Relaxed structures: Cu4Zn

The amount of Au in Cu4Zn was varied, by putting it in place of one Zn atom in cells of 30 and 20 atoms. In each cell the atoms and the lattice relaxed.

Cu4Zn (I4/m), relaxed in SCAN (VASP):
{"group": "I4/m", "cell": {"a": 5.682, "c": 3.609}, "sites": [["Cu", "8h", 0.0986, 0.3019, 0.5], ["Zn", "2a", 0, 0, 0]]}

Cu4Zn (I4/m), relaxed in PBEsol (SIESTA):
{"group": "I4/m", "cell": {"a": 5.683, "c": 3.604}, "sites": [["Cu", "8h", 0.0994, 0.3017, 0.5], ["Zn", "2a", 0, 0, 0]]}

Au substituting for Zn in Cu4Zn (I4/m), 16.7% Au, relaxed in PBE (VASP):
{"group": "C2/m", "cell": {"a": 8.157, "b": 11.194, "c": 8.251, "beta": 90.58}, "sites": [["Au", "2a", 0, 0, 0], ["Cu", "4i", 0.1017, 0.5, 0.7988], ["Cu", "4i", 0.1025, 0, 0.3054], ["Cu", "4i", 0.1944, 0.5, 0.1027], ["Cu", "4i", 0.2016, 0, 0.6016], ["Cu", "8j", 0.0999, 0.3336, 0.3001], ["Cu", "8j", 0.1031, 0.1682, 0.7961], ["Cu", "8j", 0.2004, 0.3333, 0.5999], ["Cu", "8j", 0.2036, 0.1688, 0.1039], ["Zn", "2d", 0, 0.5, 0.5], ["Zn", "4g", 0, 0.3322, 0], ["Zn", "4h", 0, 0.167, 0.5]]}

Au substituting for Zn in Cu4Zn (I4/m), 16.7% Au, relaxed in PBEsol (SIESTA):
{"group": "C2/m", "cell": {"a": 8.011, "b": 10.954, "c": 8.075, "beta": 90.45}, "sites": [["Au", "2a", 0, 0, 0], ["Cu", "4i", 0.1022, 0.5, 0.7989], ["Cu", "4i", 0.1027, 0, 0.306], ["Cu", "4i", 0.1935, 0.5, 0.1025], ["Cu", "4i", 0.2016, 0, 0.6023], ["Cu", "8j", 0.0995, 0.3336, 0.3003], ["Cu", "8j", 0.1035, 0.1684, 0.7958], ["Cu", "8j", 0.2006, 0.3333, 0.5995], ["Cu", "8j", 0.2037, 0.1689, 0.1041], ["Zn", "2d", 0, 0.5, 0.5], ["Zn", "4g", 0, 0.3318, 0], ["Zn", "4h", 0, 0.1668, 0.5]]}

Au substituting for Zn in Cu4Zn (I4/m), 25% Au, relaxed in PBE (VASP):
{"group": "I4/m", "cell": {"a": 8.262, "c": 7.395}, "sites": [["Au", "2a", 0, 0, 0], ["Cu", "8h", 0.1024, 0.6959, 0], ["Cu", "8h", 0.1026, 0.7003, 0.5], ["Cu", "16i", 0.1016, 0.2034, 0.2539], ["Zn", "2b", 0, 0, 0.5], ["Zn", "4d", 0, 0.5, 0.25]]}

Au substituting for Zn in Cu4Zn (I4/m), 25% Au, relaxed in SCAN (VASP):
{"group": "I4/m", "cell": {"a": 8.108, "c": 7.237}, "sites": [["Au", "2a", 0, 0, 0], ["Cu", "8h", 0.1016, 0.703, 0.5], ["Cu", "8h", 0.1022, 0.6944, 0], ["Cu", "16i", 0.1018, 0.2038, 0.251], ["Zn", "2b", 0, 0, 0.5], ["Zn", "4d", 0, 0.5, 0.25]]}

Au substituting for Zn in Cu4Zn (I4/m), 25% Au, relaxed in PBEsol (SIESTA):
{"group": "I4/m", "cell": {"a": 8.103, "c": 7.243}, "sites": [["Au", "2a", 0, 0, 0], ["Cu", "8h", 0.1023, 0.6956, 0], ["Cu", "8h", 0.1031, 0.6998, 0.5], ["Cu", "16i", 0.1015, 0.2036, 0.2545], ["Zn", "2b", 0, 0, 0.5], ["Zn", "4d", 0, 0.5, 0.25]]}
